Relaxed structures: Sr3Ti2O7

In Sr3Ti2O7, one Ti atom in 4 was replaced by Mo, W or Pb. All runs used one cell of 24 atoms, in which the atoms and the lattice relaxed.

Mo substituting for Ti in Sr3Ti2O7 (I4/mmm), 1 in 4, spin-polarized, relaxed in PBEsol (VASP):
24
Lattice="-3.9015 3.9015 0 -3.9015 -3.9015 0 -1.9508 -1.9508 10.1751" pbc="T T T"
O -5.852 -1.951 0.004
O -1.951 -1.951 0.004
Sr -3.902 -3.902 0.063
Sr -3.902 0 0.061
Ti -5.852 -1.951 2.019
O -3.904 -1.95 1.953
Ti -1.951 -1.951 1.979
O -5.852 -0.003 1.953
O -1.951 0.003 1.953
O -3.899 1.95 1.953
Sr -3.902 -3.902 3.747
Sr -3.902 0 3.73
O -1.951 -1.951 3.95
O -5.852 -1.951 3.957
O -3.902 -3.902 6.204
O -3.902 0 6.196
Sr -5.852 -1.951 6.399
Sr -1.951 -1.951 6.389
O -5.85 -3.901 8.209
Ti -3.902 -3.902 8.192
O -3.902 -1.953 8.209
O -7.803 -1.948 8.209
O -5.855 0 8.209
Mo -3.902 0 8.209

W substituting for Ti in Sr3Ti2O7 (I4/mmm), 1 in 4, spin-polarized, relaxed in PBEsol (VASP):
24
Lattice="-3.9051 3.9051 0 -3.9063 -3.9063 0 -1.9532 -1.9532 10.1865" pbc="T T T"
Sr -3.906 -3.906 0.09
Sr -3.906 -0.001 0.087
Ti -5.859 -1.954 2.029
O -3.911 -1.952 1.952
Ti -1.953 -1.953 1.973
O -5.857 -0.006 1.952
O -1.954 0.004 1.952
O -3.901 1.951 1.952
Sr -3.906 -0.001 3.728
Sr -3.906 -3.906 3.752
O -5.859 -1.954 3.972
O -1.953 -1.953 3.963
O -3.906 -3.906 6.206
O -3.906 -0.001 6.218
Sr -5.859 -1.954 6.394
Sr -1.953 -1.953 6.38
O -5.866 -3.906 8.214
Ti -3.906 -3.906 8.207
O -7.811 -1.961 8.214
O -3.906 -1.947 8.214
O -5.852 -0.001 8.214
W -3.906 -0.001 8.221
O -3.906 -3.906 10.182
O -3.906 -0.001 10.171

Pb substituting for Ti in Sr3Ti2O7 (I4/mmm), 1 in 4, relaxed in PBEsol (VASP):
24
Lattice="-3.9328 3.9334 -0.0088 -3.9404 -3.941 0.0024 -1.9618 -1.9849 10.3708" pbc="T T T"
O -2.052 -2.016 0.063
O -5.833 -1.891 0.105
Sr -7.859 -0.02 0.097
Sr -3.93 -0.038 0.097
O -1.996 0.006 1.971
Ti -5.916 1.941 1.989
O -3.934 1.988 1.96
Ti -5.916 -1.991 2.07
O -3.946 -2.006 2.086
O -5.886 -0.005 2.071
Sr -3.929 0.003 3.748
Sr -3.967 -3.972 3.795
O -5.974 -2.018 3.991
O -1.913 -1.905 3.976
O -3.992 -0.082 6.173
O -7.795 0.025 6.337
Sr -2.016 -1.979 6.412
Sr -5.931 -1.94 6.432
Ti -3.945 -3.951 8.312
O -5.803 -3.501 8.326
O -8.328 -1.88 8.32
Pb -3.942 -0.017 8.34
O -3.49 -2.092 8.454
O -6.015 -0.472 8.464
